Relaxed structures: ZrSnSe4

In ZrSnSe4, one Se atom in 16 (next to 2 Sn and 1 Zr) was replaced by Te or I. All runs used one cell of 24 atoms, in which the atoms and the lattice relaxed.

Te substituting for Se (next to 2 Sn and 1 Zr) in ZrSnSe4 (P2/m), 1 in 16, relaxed in PBE+D3(BJ) (VASP):
24
Lattice="-5.8582 0 -6.6406 6.1263 0 -6.8929 5.9922 -7.5759 -0.1262" pbc="T T T"
Se 1.831 -1.895 -12.446
Se 4.632 -3.8 -11.469
Se -1.334 0 -11.332
Sn 6.185 -5.674 -10.298
Sn 0.192 -1.901 -10.172
Se 1.747 -3.783 -8.97
Se 1.81 0 -9.038
Se 4.598 -5.704 -8.005
Se -1.394 -1.872 -7.879
Se 4.543 -1.911 -7.945
Zr 6.116 -3.812 -6.864
Zr 0.291 0 -6.875
Zr 0.123 -3.764 -6.738
Se 7.688 -5.682 -5.763
Se 1.697 -5.681 -5.679
Se 1.696 -1.894 -5.637
Se 4.498 -3.775 -4.702
Te -1.662 0 -4.614
Sn 6.048 -5.662 -3.444
Sn 0.056 -1.914 -3.318
Se 1.613 -3.793 -2.203
Se 1.639 0 -2.167
Se 4.409 -5.664 -1.178
Zr -0.006 0 -0.036

I substituting for Se (next to 2 Sn and 1 Zr) in ZrSnSe4 (P2/m), 1 in 16, relaxed in PBE+D3(BJ) (VASP):
24
Lattice="-6.111 0 -6.6958 6.1897 0 -6.7759 6.1503 -7.5735 -0.0401" pbc="T T T"
Zr 0.054 0 -13.411
Se 1.637 -1.918 -12.423
Se 4.649 -3.751 -11.283
Se -1.563 0 -11.259
Sn 6.186 -5.674 -10.172
Sn 0.036 -1.9 -10.132
Se 1.666 0 -8.99
Se 1.705 -3.687 -8.881
Se 4.588 -5.694 -7.885
Se 4.609 -1.892 -7.887
Se -1.563 -1.879 -7.845
Zr 0.127 0 -6.882
Zr -0.026 -3.78 -6.758
Zr 6.124 -3.794 -6.798
Se 1.598 -5.656 -5.687
Se 7.731 -5.705 -5.669
Se 1.581 -1.869 -5.629
I -1.755 0 -4.564
Se 4.61 -3.822 -4.547
Sn 6.326 -5.572 -3.316
Sn 0.176 -2.002 -3.276
Se 1.605 0 -2.166
Se 1.666 -3.887 -2.145
Se 4.57 -5.682 -1.151
